Relaxed structures: Sr4IrO6

In Sr4IrO6, one Ir atom in 4 was replaced by Ni, Cd or Sn. All runs used one cell of 44 atoms, in which the atoms and the lattice relaxed.

Sr4IrO6 (R-3c), spin-polarized, relaxed in r2SCAN+rVV10:
{"group": "R-3c", "cell": {"a": 9.703, "c": 11.812}, "sites": [["Ir", "6b", 0, 0, 0], ["O", "36f", 0.0267, 0.1852, 0.9007], ["Sr", "6a", 0, 0, 0.25], ["Sr", "18e", 0, 0.3658, 0.75]]}

Ni substituting for Ir in Sr4IrO6 (R-3c), 1 in 4, spin-polarized, relaxed in r2SCAN:
{"group": "R-3", "cell": {"a": 9.71, "c": 23.683}, "sites": [["Ir", "3b", 0, 0, 0.5], ["Ir", "6c", 0, 0, 0.2496], ["Ni", "3a", 0, 0, 0], ["O", "18f", 0.0221, 0.1747, 0.0473], ["O", "18f", 0.0252, 0.8408, 0.2993], ["O", "18f", 0.026, 0.8412, 0.7998], ["O", "18f", 0.0303, 0.1872, 0.5498], ["Sr", "6c", 0, 0, 0.124], ["Sr", "6c", 0, 0, 0.3748], ["Sr", "18f", 0.0007, 0.6333, 0.8748], ["Sr", "18f", 0.005, 0.3702, 0.6256]]}

Ni substituting for Ir in Sr4IrO6 (R-3c), 1 in 4, spin-polarized, relaxed in PBEsol:
{"group": "R-3", "cell": {"a": 9.632, "c": 23.537}, "sites": [["Ir", "3b", 0, 0, 0.5], ["Ir", "6c", 0, 0, 0.2496], ["Ni", "3a", 0, 0, 0], ["O", "18f", 0.0216, 0.1761, 0.0476], ["O", "18f", 0.0251, 0.8404, 0.2994], ["O", "18f", 0.0254, 0.8404, 0.8001], ["O", "18f", 0.03, 0.187, 0.5498], ["Sr", "6c", 0, 0, 0.1237], ["Sr", "6c", 0, 0, 0.3747], ["Sr", "18f", 0.0013, 0.634, 0.8748], ["Sr", "18f", 0.0052, 0.3703, 0.6256]]}

Ni substituting for Ir in Sr4IrO6 (R-3c), 1 in 4, spin-polarized, relaxed in r2SCAN+rVV10:
{"group": "R-3", "cell": {"a": 9.661, "c": 23.608}, "sites": [["Ir", "3b", 0, 0, 0.5], ["Ir", "6c", 0, 0, 0.2496], ["Ni", "3a", 0, 0, 0], ["O", "18f", 0.022, 0.1752, 0.0474], ["O", "18f", 0.0255, 0.8404, 0.2993], ["O", "18f", 0.0262, 0.8407, 0.7999], ["O", "18f", 0.0298, 0.1875, 0.5499], ["Sr", "6c", 0, 0, 0.124], ["Sr", "6c", 0, 0, 0.3748], ["Sr", "18f", 0.0006, 0.6338, 0.8749], ["Sr", "18f", 0.0048, 0.37, 0.6255]]}

Ni substituting for Ir in Sr4IrO6 (R-3c), 1 in 4, spin-polarized, relaxed in CAM-B3LYP:
{"group": "R-3", "cell": {"a": 9.741, "c": 23.709}, "sites": [["Ir", "3b", 0, 0, 0.5], ["Ir", "6c", 0, 0, 0.2492], ["Ni", "3a", 0, 0, 0], ["O", "18f", 0.0188, 0.1709, 0.0466], ["O", "18f", 0.0284, 0.8461, 0.2978], ["O", "18f", 0.0288, 0.8467, 0.7993], ["O", "18f", 0.0316, 0.1911, 0.5517], ["Sr", "6c", 0, 0, 0.1234], ["Sr", "6c", 0, 0, 0.3757], ["Sr", "18f", 0.0055, 0.3712, 0.1257], ["Sr", "18f", 0.0076, 0.37, 0.625]]}

Cd substituting for Ir in Sr4IrO6 (R-3c), 1 in 4, spin-polarized, relaxed in r2SCAN:
{"group": "R-3", "cell": {"a": 9.855, "c": 23.756}, "sites": [["Cd", "3a", 0, 0, 0], ["Ir", "3b", 0, 0, 0.5], ["Ir", "6c", 0, 0, 0.2505], ["O", "18f", 0.0093, 0.1726, 0.5481], ["O", "18f", 0.0304, 0.8482, 0.7976], ["O", "18f", 0.0308, 0.8489, 0.299], ["O", "18f", 0.0424, 0.2094, 0.0564], ["Sr", "6c", 0, 0, 0.1235], ["Sr", "6c", 0, 0, 0.3753], ["Sr", "18f", 0.0001, 0.3652, 0.1252], ["Sr", "18f", 0.0047, 0.3688, 0.6264]]}

Cd substituting for Ir in Sr4IrO6 (R-3c), 1 in 4, spin-polarized, relaxed in PBEsol:
{"group": "R-3", "cell": {"a": 9.762, "c": 23.65}, "sites": [["Cd", "3a", 0, 0, 0], ["Ir", "3b", 0, 0, 0.5], ["Ir", "6c", 0, 0, 0.2503], ["O", "18f", 0.0089, 0.1727, 0.5486], ["O", "18f", 0.0295, 0.847, 0.7982], ["O", "18f", 0.0297, 0.8476, 0.2991], ["O", "18f", 0.0424, 0.2102, 0.0564], ["Sr", "6c", 0, 0, 0.1232], ["Sr", "6c", 0, 0, 0.3751], ["Sr", "18f", 0.0002, 0.6347, 0.8747], ["Sr", "18f", 0.0044, 0.3686, 0.6264]]}

Cd substituting for Ir in Sr4IrO6 (R-3c), 1 in 4, spin-polarized, relaxed in r2SCAN+rVV10:
{"group": "R-3", "cell": {"a": 9.8, "c": 23.686}, "sites": [["Cd", "3a", 0, 0, 0], ["Ir", "3b", 0, 0, 0.5], ["Ir", "6c", 0, 0, 0.2504], ["O", "18f", 0.0104, 0.1738, 0.5483], ["O", "18f", 0.0299, 0.8471, 0.7977], ["O", "18f", 0.0306, 0.8482, 0.299], ["O", "18f", 0.0415, 0.2093, 0.0563], ["Sr", "6c", 0, 0, 0.1234], ["Sr", "6c", 0, 0, 0.3753], ["Sr", "18f", 0.0001, 0.6346, 0.8746], ["Sr", "18f", 0.0049, 0.369, 0.6264]]}

Sn substituting for Ir in Sr4IrO6 (R-3c), 1 in 4, spin-polarized, relaxed in r2SCAN:
{"group": "R-3", "cell": {"a": 9.792, "c": 23.777}, "sites": [["Ir", "3b", 0, 0, 0.5], ["Ir", "6c", 0, 0, 0.2506], ["O", "18f", 0.0234, 0.1821, 0.5491], ["O", "18f", 0.0263, 0.8422, 0.3001], ["O", "18f", 0.0274, 0.8422, 0.7989], ["O", "18f", 0.0309, 0.1878, 0.0512], ["Sn", "3a", 0, 0, 0], ["Sr", "6c", 0, 0, 0.1275], ["Sr", "6c", 0, 0, 0.3752], ["Sr", "18f", 0.0003, 0.3646, 0.1246], ["Sr", "18f", 0.0037, 0.6376, 0.3751]]}

Sn substituting for Ir in Sr4IrO6 (R-3c), 1 in 4, spin-polarized, relaxed in PBEsol:
{"group": "R-3", "cell": {"a": 9.72, "c": 23.619}, "sites": [["Ir", "3b", 0, 0, 0.5], ["Ir", "6c", 0, 0, 0.2505], ["O", "18f", 0.0224, 0.1822, 0.5493], ["O", "18f", 0.0261, 0.8417, 0.3001], ["O", "18f", 0.0273, 0.8419, 0.799], ["O", "18f", 0.0314, 0.1896, 0.0516], ["Sn", "3a", 0, 0, 0], ["Sr", "6c", 0, 0, 0.1274], ["Sr", "6c", 0, 0, 0.3752], ["Sr", "18f", 0.0007, 0.3647, 0.1247], ["Sr", "18f", 0.0039, 0.6382, 0.3752]]}

Sn substituting for Ir in Sr4IrO6 (R-3c), 1 in 4, spin-polarized, relaxed in r2SCAN+rVV10:
{"group": "R-3", "cell": {"a": 9.743, "c": 23.708}, "sites": [["Ir", "3b", 0, 0, 0.5], ["Ir", "6c", 0, 0, 0.2505], ["O", "18f", 0.0235, 0.1828, 0.5492], ["O", "18f", 0.0262, 0.8416, 0.3002], ["O", "18f", 0.0272, 0.8415, 0.799], ["O", "18f", 0.0306, 0.1883, 0.0513], ["Sn", "3a", 0, 0, 0], ["Sr", "6c", 0, 0, 0.1274], ["Sr", "6c", 0, 0, 0.3752], ["Sr", "18f", 0.0002, 0.3647, 0.1247], ["Sr", "18f", 0.0036, 0.6375, 0.3751]]}

Sn substituting for Ir in Sr4IrO6 (R-3c), 1 in 4, spin-polarized, relaxed in CAM-B3LYP:
{"group": "R-3", "cell": {"a": 9.823, "c": 23.915}, "sites": [["Ir", "3b", 0, 0, 0.5], ["Ir", "6c", 0, 0, 0.2502], ["O", "18f", 0.022, 0.8348, 0.8005], ["O", "18f", 0.0229, 0.837, 0.3015], ["O", "18f", 0.0265, 0.1716, 0.5469], ["O", "18f", 0.0403, 0.1901, 0.0511], ["Sn", "3a", 0, 0, 0], ["Sr", "6c", 0, 0, 0.1276], ["Sr", "6c", 0, 0, 0.3716], ["Sr", "18f", 0.009, 0.6366, 0.3734], ["Sr", "18f", 0.0125, 0.6444, 0.876]]}
